Relaxed structures: GeSiCSn

In GeSiCSn, every Ge atom was replaced by Zr, Hf or Pb. Each began in the structure of GeSiCSn, and the atoms and the lattice relaxed within its symmetry.

GeSiCSn (P3m1), relaxed in SCAN+rVV10 (VASP):
{"group": "P3m1", "cell": {"a": 3.707, "c": 6.166}, "sites": [["C", "1b", "1/3", "2/3", 0.849], ["Ge", "1c", "2/3", "1/3", 0.3923], ["Si", "1b", "1/3", "2/3", 0.5407], ["Sn", "1c", "2/3", "1/3", 0.968]]}

GeSiCSn (P3m1), relaxed in HSE06 (our DFT code):
{"group": "P3m1", "cell": {"a": 3.707, "c": 6.173}, "sites": [["C", "1b", "1/3", "2/3", 0.8506], ["Ge", "1c", "2/3", "1/3", 0.3916], ["Si", "1b", "1/3", "2/3", 0.542], ["Sn", "1c", "2/3", "1/3", 0.9657]]}

GeSiCSn (P3m1), relaxed in HISS (our DFT code):
{"group": "P3m1", "cell": {"a": 3.684, "c": 6.134}, "sites": [["C", "1b", "1/3", "2/3", 0.8509], ["Ge", "1c", "2/3", "1/3", 0.3913], ["Si", "1b", "1/3", "2/3", 0.5418], ["Sn", "1c", "2/3", "1/3", 0.966]]}

ZrSiCSn (P3m1), unstable to distortion according to a learned potential, relaxed in r2SCAN (our DFT code):
{"group": "P3m1", "cell": {"a": 3.355, "c": 7.859}, "sites": [["C", "1b", "1/3", "2/3", 0.8353], ["Si", "1b", "1/3", "2/3", 0.6088], ["Sn", "1c", "2/3", "1/3", 0.9593], ["Zr", "1c", "2/3", "1/3", 0.3466]]}

ZrSiCSn (P3m1), unstable to distortion according to a learned potential, relaxed in PBEsol (our DFT code):
{"group": "P3m1", "cell": {"a": 3.32, "c": 7.821}, "sites": [["C", "1b", "1/3", "2/3", 0.8353], ["Si", "1b", "1/3", "2/3", 0.6074], ["Sn", "1c", "2/3", "1/3", 0.9613], ["Zr", "1c", "2/3", "1/3", 0.346]]}

ZrSiCSn (P3m1), unstable to distortion according to a learned potential, relaxed in SCAN+rVV10 (VASP):
{"group": "P3m1", "cell": {"a": 3.345, "c": 7.83}, "sites": [["C", "1b", "1/3", "2/3", 0.8348], ["Si", "1b", "1/3", "2/3", 0.6083], ["Sn", "1c", "2/3", "1/3", 0.961], ["Zr", "1c", "2/3", "1/3", 0.3459]]}

ZrSiCSn (P3m1), unstable to distortion according to a learned potential, relaxed in HSE06 (our DFT code):
{"group": "P3m1", "cell": {"a": 3.342, "c": 7.839}, "sites": [["C", "1b", "1/3", "2/3", 0.8359], ["Si", "1b", "1/3", "2/3", 0.6088], ["Sn", "1c", "2/3", "1/3", 0.9581], ["Zr", "1c", "2/3", "1/3", 0.3472]]}

ZrSiCSn (P3m1), unstable to distortion according to a learned potential, relaxed in HISS (our DFT code):
{"group": "P3m1", "cell": {"a": 3.336, "c": 7.81}, "sites": [["C", "1b", "1/3", "2/3", 0.8366], ["Si", "1b", "1/3", "2/3", 0.6096], ["Sn", "1c", "2/3", "1/3", 0.9568], ["Zr", "1c", "2/3", "1/3", 0.347]]}

HfSiCSn (P3m1), unstable to distortion according to a learned potential, relaxed in r2SCAN (our DFT code):
{"group": "P3m1", "cell": {"a": 3.333, "c": 7.799}, "sites": [["C", "1b", "1/3", "2/3", 0.8356], ["Hf", "1c", "2/3", "1/3", 0.3455], ["Si", "1b", "1/3", "2/3", 0.6075], ["Sn", "1c", "2/3", "1/3", 0.9614]]}

HfSiCSn (P3m1), unstable to distortion according to a learned potential, relaxed in SCAN+rVV10 (VASP):
{"group": "P3m1", "cell": {"a": 3.312, "c": 7.76}, "sites": [["C", "1b", "1/3", "2/3", 0.8349], ["Hf", "1c", "2/3", "1/3", 0.3451], ["Si", "1b", "1/3", "2/3", 0.6066], ["Sn", "1c", "2/3", "1/3", 0.9633]]}

HfSiCSn (P3m1), unstable to distortion according to a learned potential, relaxed in HSE06 (our DFT code):
{"group": "P3m1", "cell": {"a": 3.329, "c": 7.797}, "sites": [["C", "1b", "1/3", "2/3", 0.8363], ["Hf", "1c", "2/3", "1/3", 0.3458], ["Si", "1b", "1/3", "2/3", 0.6081], ["Sn", "1c", "2/3", "1/3", 0.9598]]}

HfSiCSn (P3m1), unstable to distortion according to a learned potential, relaxed in HISS (our DFT code):
{"group": "P3m1", "cell": {"a": 3.32, "c": 7.767}, "sites": [["C", "1b", "1/3", "2/3", 0.837], ["Hf", "1c", "2/3", "1/3", 0.3453], ["Si", "1b", "1/3", "2/3", 0.609], ["Sn", "1c", "2/3", "1/3", 0.9588]]}

PbSiCSn (P3m1), unstable to distortion according to a learned potential, relaxed in r2SCAN (our DFT code):
{"group": "P3m1", "cell": {"a": 3.456, "c": 8.651}, "sites": [["C", "1b", "1/3", "2/3", 0.8455], ["Pb", "1c", "2/3", "1/3", 0.3142], ["Si", "1b", "1/3", "2/3", 0.6391], ["Sn", "1c", "2/3", "1/3", 0.9512]]}

PbSiCSn (P3m1), unstable to distortion according to a learned potential, relaxed in PBEsol (our DFT code):
{"group": "P3m1", "cell": {"a": 3.435, "c": 8.461}, "sites": [["C", "1b", "1/3", "2/3", 0.8424], ["Pb", "1c", "2/3", "1/3", 0.3255], ["Si", "1b", "1/3", "2/3", 0.6308], ["Sn", "1c", "2/3", "1/3", 0.9514]]}

PbSiCSn (P3m1), unstable to distortion according to a learned potential, relaxed in SCAN+rVV10 (VASP):
{"group": "P3m1", "cell": {"a": 3.441, "c": 8.57}, "sites": [["C", "1b", "1/3", "2/3", 0.8453], ["Pb", "1c", "2/3", "1/3", 0.3137], ["Si", "1b", "1/3", "2/3", 0.6376], ["Sn", "1c", "2/3", "1/3", 0.9534]]}

PbSiCSn (P3m1), unstable to distortion according to a learned potential, relaxed in HSE06 (our DFT code):
{"group": "P3m1", "cell": {"a": 3.461, "c": 8.47}, "sites": [["C", "1b", "1/3", "2/3", 0.8424], ["Pb", "1c", "2/3", "1/3", 0.3262], ["Si", "1b", "1/3", "2/3", 0.6322], ["Sn", "1c", "2/3", "1/3", 0.9493]]}

PbSiCSn (P3m1), unstable to distortion according to a learned potential, relaxed in HISS (our DFT code):
{"group": "P3m1", "cell": {"a": 3.413, "c": 8.832}, "sites": [["C", "1b", "1/3", "2/3", 0.8515], ["Pb", "1c", "2/3", "1/3", 0.2969], ["Si", "1b", "1/3", "2/3", 0.65], ["Sn", "1c", "2/3", "1/3", 0.9516]]}

HfSiCSn (P3m1), held on the lattice of GeSiCSn, relaxed in r2SCAN (our DFT code):
{"group": "P3m1", "cell": {"a": 3.715, "c": 6.181}, "sites": [["C", "1b", "1/3", "2/3", 0.2238], ["Hf", "1c", "2/3", "1/3", 0.2399], ["Si", "1b", "1/3", "2/3", 0.5293], ["Sn", "1c", "2/3", "1/3", 0.7571]]}

HfSiCSn (P3m1), held on the lattice of GeSiCSn, relaxed in SCAN+rVV10 (VASP):
{"group": "P3m1", "cell": {"a": 3.707, "c": 6.166}, "sites": [["C", "1b", "1/3", "2/3", 0.2228], ["Hf", "1c", "2/3", "1/3", 0.2404], ["Si", "1b", "1/3", "2/3", 0.5286], ["Sn", "1c", "2/3", "1/3", 0.7582]]}

HfSiCSn (P3m1), held on the lattice of GeSiCSn, relaxed in HSE06 (our DFT code):
{"group": "P3m1", "cell": {"a": 3.707, "c": 6.173}, "sites": [["C", "1b", "1/3", "2/3", 0.2231], ["Hf", "1c", "2/3", "1/3", 0.2405], ["Si", "1b", "1/3", "2/3", 0.5294], ["Sn", "1c", "2/3", "1/3", 0.757]]}

HfSiCSn (P3m1), held on the lattice of GeSiCSn, relaxed in HISS (our DFT code):
{"group": "P3m1", "cell": {"a": 3.684, "c": 6.133}, "sites": [["C", "1b", "1/3", "2/3", 0.2263], ["Hf", "1c", "2/3", "1/3", 0.2373], ["Si", "1b", "1/3", "2/3", 0.5314], ["Sn", "1c", "2/3", "1/3", 0.755]]}
